Trigonal Cu6S5Te from first principles

This crystal was built from Zn6S5Te (P3m1; itself made from ZnS by substitution) by replacing Zn by Cu.

How was it computed?
PBE: plane-wave DFT (GPAW), gave the structure
PET-OMat-S: machine-learned potential, relaxed for itself

Computing times, on virtual CPUs of a shared server
Method | k-points | One run
PBE (GPAW) | 10×10×2 | 2.5 min on 8 CPUs
PET-OMat-S | n/a | under 1 s on 1 CPU
One run is the wall time to compute the 12-atom cell from scratch, at fixed geometry with those k-points, plus any analysis of its bands, orbitals and charges, which differs between methods.

The density of states is a broadened average over interpolated bands, and can be 20% or more from the value at the Fermi level itself. The formation energy's elemental references include the S8 molecule.

Where are the atoms?
The crystal is trigonal (P3m1). Its primitive cell in extended XYZ format, in Å:
12
Lattice="3.6759 0 0 -1.838 3.1835 0 0 0 19.4373" pbc="T T T"
S 1.838 1.061 2.674
S 0 0 5.777
S 1.838 1.061 8.872
S 0 0 11.973
S 1.838 1.061 15.082
Cu 1.838 1.061 0.465
Cu 0 0 3.506
Cu 1.838 1.061 6.605
Cu 0 0 9.709
Cu 1.838 1.061 12.801
Cu 0 0 15.847
Te 0 0 18.454

What is known of its stability?
At 0 K, PET-OMat-S finds no imaginary vibration in a supercell of 48 atoms.

What does the calculation predict?
Method | Formation energy (eV/atom) | Volume per atom (Å³) | Bulk modulus (GPa) | Density of states within 0.4 eV of E_F (states/eV per atom)
PBE | −0.144 | 18.95 | n/a | 0.79
PET-OMat-S | −0.152 | 18.71 | 76 | n/a

It has no band gap in PBE, and the states at the Fermi level are mainly Cu d and S p.